Relaxed structures: Nb2SC

One point defect at a time was put into Nb2SC: C vacancy; N interstitial; He interstitial. The perfect cell has 32 atoms. Its lattice was held, and the atoms relaxed.

Nb2SC (P63/mmc), relaxed in PBEsol (Quantum ESPRESSO):
{"group": "P6_3/mmc", "cell": {"a": 3.27, "c": 11.558}, "sites": [["C", "2a", 0, 0, 0], ["Nb", "4f", "1/3", "2/3", 0.5962], ["S", "2c", "1/3", "2/3", 0.25]]}

A neutral C vacancy in Nb2SC (P63/mmc), 32-atom cell, relaxed in PBEsol (Quantum ESPRESSO):
{"group": "P-3m1", "cell": {"a": 6.54, "c": 11.558}, "sites": [["C", "1b", 0, 0, 0.5], ["C", "3e", 0, 0.5, 0], ["C", "3f", 0, 0.5, 0.5], ["Nb", "2d", "1/3", "2/3", 0.5974], ["Nb", "2d", "1/3", "2/3", 0.9056], ["Nb", "6i", 0.1625, 0.325, 0.0982], ["Nb", "6i", 0.1669, 0.3338, 0.4031], ["S", "2d", "1/3", "2/3", 0.2452], ["S", "6i", 0.1658, 0.3317, 0.7513]]}

A neutral N interstitial in Nb2SC (P63/mmc), 32-atom cell, relaxed in PBEsol (Quantum ESPRESSO):
{"group": "P3m1", "cell": {"a": 6.54, "c": 11.558}, "sites": [["C", "1c", "2/3", "1/3", 0.0086], ["C", "1c", "2/3", "1/3", 0.498], ["C", "3d", 0.1673, 0.3345, 0.9994], ["C", "3d", 0.1686, 0.3373, 0.4957], ["N", "1c", "2/3", "1/3", 0.8859], ["Nb", "1a", 0, 0, 0.5891], ["Nb", "1a", 0, 0, 0.9041], ["Nb", "1b", "1/3", "2/3", 0.1015], ["Nb", "1b", "1/3", "2/3", 0.4], ["Nb", "3d", 0.0195, 0.5098, 0.901], ["Nb", "3d", 0.3228, 0.1614, 0.0996], ["Nb", "3d", 0.3346, 0.1673, 0.4009], ["Nb", "3d", 0.5008, 0.0016, 0.5937], ["S", "1a", 0, 0, 0.2529], ["S", "1b", "1/3", "2/3", 0.7497], ["S", "3d", 0.3161, 0.1581, 0.7388], ["S", "3d", 0.501, 0.002, 0.2483]]}

A neutral He interstitial in Nb2SC (P63/mmc), 32-atom cell, relaxed in PBEsol (Quantum ESPRESSO):
{"group": "P3m1", "cell": {"a": 6.54, "c": 11.558}, "sites": [["C", "1c", "2/3", "1/3", 0.5034], ["C", "1c", "2/3", "1/3", 0.9941], ["C", "3d", 0.1667, 0.3333, 0.0045], ["C", "3d", 0.1681, 0.3361, 0.4994], ["He", "1c", "2/3", "1/3", 0.7786], ["Nb", "1a", 0, 0, 0.5934], ["Nb", "1a", 0, 0, 0.9093], ["Nb", "1b", "1/3", "2/3", 0.1017], ["Nb", "1b", "1/3", "2/3", 0.4036], ["Nb", "3d", 0.0028, 0.5014, 0.5978], ["Nb", "3d", 0.0122, 0.5061, 0.9069], ["Nb", "3d", 0.3352, 0.1676, 0.4048], ["Nb", "3d", 0.3385, 0.1693, 0.0986], ["S", "1a", 0, 0, 0.2513], ["S", "1b", "1/3", "2/3", 0.7519], ["S", "3d", 0.3081, 0.1541, 0.7483], ["S", "3d", 0.501, 0.002, 0.2512]]}
